Relaxed structures: NbWCN

Biaxial strain was applied to NbWCN in the (001) plane. Positive strain is tensile. Indices refer to the conventional cell of the ordered crystal (Pm). On the hexagonal axes of the simpler crystal in which C and N aren't told apart, (001) is of the type {0001}. The atoms and the rest of the lattice relaxed, so that the only stress is the imposed one.

NbWCN (Pm), unstable to distortion according to a learned potential, relaxed in r2SCAN (VASP):
{"group": "Pm", "cell": {"a": 5.434, "b": 3.17, "c": 5.978, "beta": 90.35}, "sites": [["C", "1a", 0.3236, 0, 0.9825], ["C", "1a", 0.674, 0, 0.4759], ["N", "1b", 0.1694, 0.5, 0.4725], ["N", "1b", 0.8306, 0.5, 0.9827], ["Nb", "1a", 0.3319, 0, 0.641], ["Nb", "1b", 0.8411, 0.5, 0.6487], ["W", "1a", 0.6654, 0, 0.1493], ["W", "1b", 0.164, 0.5, 0.1475]]}

NbWCN (Pm), unstable to distortion according to a learned potential, relaxed in PBEsol (VASP):
{"group": "Pm", "cell": {"a": 5.374, "b": 3.149, "c": 5.972, "beta": 90.45}, "sites": [["C", "1a", 0.3197, 0, 0.9804], ["C", "1a", 0.6776, 0, 0.4752], ["N", "1b", 0.1708, 0.5, 0.4741], ["N", "1b", 0.8291, 0.5, 0.9828], ["Nb", "1a", 0.3338, 0, 0.64], ["Nb", "1b", 0.8421, 0.5, 0.6504], ["W", "1a", 0.6641, 0, 0.148], ["W", "1b", 0.1628, 0.5, 0.1492]]}

NbWCN (Pm), -0.5% biaxial strain in the (001) plane, relaxed in r2SCAN (VASP):
{"group": "Pm", "cell": {"a": 5.403, "b": 3.156, "c": 6.001, "beta": 90.37}, "sites": [["C", "1a", 0.3223, 0, 0.9814], ["C", "1a", 0.675, 0, 0.475], ["N", "1b", 0.1702, 0.5, 0.4722], ["N", "1b", 0.8301, 0.5, 0.982], ["Nb", "1a", 0.3326, 0, 0.6416], ["Nb", "1b", 0.8413, 0.5, 0.6495], ["W", "1a", 0.6648, 0, 0.1498], ["W", "1b", 0.1638, 0.5, 0.1484]]}

NbWCN (Pm), -0.5% biaxial strain in the (001) plane, relaxed in PBEsol (VASP):
{"group": "Pm", "cell": {"a": 5.347, "b": 3.133, "c": 5.996, "beta": 90.56}, "sites": [["C", "1a", 0.318, 0, 0.9789], ["C", "1a", 0.679, 0, 0.4744], ["N", "1b", 0.1709, 0.5, 0.4735], ["N", "1b", 0.8284, 0.5, 0.9826], ["Nb", "1a", 0.335, 0, 0.6402], ["Nb", "1b", 0.8429, 0.5, 0.6518], ["W", "1a", 0.6628, 0, 0.1486], ["W", "1b", 0.1629, 0.5, 0.1501]]}

NbWCN (Pm), -1% biaxial strain in the (001) plane, relaxed in r2SCAN (VASP):
{"group": "Pm", "cell": {"a": 5.376, "b": 3.14, "c": 6.024, "beta": 90.42}, "sites": [["C", "1a", 0.3217, 0, 0.9805], ["C", "1a", 0.6753, 0, 0.4744], ["N", "1b", 0.1703, 0.5, 0.4717], ["N", "1b", 0.8298, 0.5, 0.9813], ["Nb", "1a", 0.333, 0, 0.6422], ["Nb", "1b", 0.8417, 0.5, 0.6503], ["W", "1a", 0.6646, 0, 0.1504], ["W", "1b", 0.1637, 0.5, 0.1492]]}

NbWCN (Pm), -1% biaxial strain in the (001) plane, relaxed in PBEsol (VASP):
{"group": "Pm", "cell": {"a": 5.32, "b": 3.117, "c": 6.019, "beta": 90.68}, "sites": [["C", "1a", 0.3167, 0, 0.9779], ["C", "1a", 0.6798, 0, 0.4737], ["N", "1b", 0.1714, 0.5, 0.473], ["N", "1b", 0.8277, 0.5, 0.9819], ["Nb", "1a", 0.3359, 0, 0.6409], ["Nb", "1b", 0.8437, 0.5, 0.6526], ["W", "1a", 0.6623, 0, 0.1493], ["W", "1b", 0.1625, 0.5, 0.1508]]}

NbWCN (Pm), -1.5% biaxial strain in the (001) plane, relaxed in r2SCAN (VASP):
{"group": "Pm", "cell": {"a": 5.349, "b": 3.124, "c": 6.045, "beta": 90.54}, "sites": [["C", "1a", 0.3201, 0, 0.9791], ["C", "1a", 0.6766, 0, 0.4737], ["N", "1b", 0.1708, 0.5, 0.4715], ["N", "1b", 0.8289, 0.5, 0.9808], ["Nb", "1a", 0.3341, 0, 0.6426], ["Nb", "1b", 0.8425, 0.5, 0.6513], ["W", "1a", 0.6636, 0, 0.1509], ["W", "1b", 0.1634, 0.5, 0.15]]}

NbWCN (Pm), -1.5% biaxial strain in the (001) plane, relaxed in PBEsol (VASP):
{"group": "Pm", "cell": {"a": 5.294, "b": 3.101, "c": 6.042, "beta": 90.59}, "sites": [["C", "1a", 0.3172, 0, 0.9771], ["C", "1a", 0.6794, 0, 0.4731], ["N", "1b", 0.1711, 0.5, 0.4723], ["N", "1b", 0.8281, 0.5, 0.9811], ["Nb", "1a", 0.3355, 0, 0.6417], ["Nb", "1b", 0.8433, 0.5, 0.6532], ["W", "1a", 0.6626, 0, 0.15], ["W", "1b", 0.1627, 0.5, 0.1515]]}

NbWCN (Pm), -1.5% biaxial strain in the (001) plane, other dimensions held, relaxed in r2SCAN (VASP):
{"group": "Pm", "cell": {"a": 5.349, "b": 3.124, "c": 5.978, "beta": 90.32}, "sites": [["C", "1a", 0.3209, 0, 0.9802], ["C", "1a", 0.6766, 0, 0.4751], ["N", "1b", 0.1712, 0.5, 0.472], ["N", "1b", 0.8287, 0.5, 0.9812], ["Nb", "1a", 0.3339, 0, 0.6421], ["Nb", "1b", 0.8423, 0.5, 0.6502], ["W", "1a", 0.6636, 0, 0.1504], ["W", "1b", 0.1628, 0.5, 0.1489]]}

NbWCN (Pm), -1.5% biaxial strain in the (001) plane, other dimensions held, relaxed in PBEsol (VASP):
{"group": "Pm", "cell": {"a": 5.294, "b": 3.101, "c": 5.972, "beta": 90.42}, "sites": [["C", "1a", 0.3158, 0, 0.9774], ["C", "1a", 0.6815, 0, 0.4742], ["N", "1b", 0.1724, 0.5, 0.4733], ["N", "1b", 0.8268, 0.5, 0.9819], ["Nb", "1a", 0.3367, 0, 0.6406], ["Nb", "1b", 0.844, 0.5, 0.6527], ["W", "1a", 0.661, 0, 0.1492], ["W", "1b", 0.1617, 0.5, 0.1507]]}
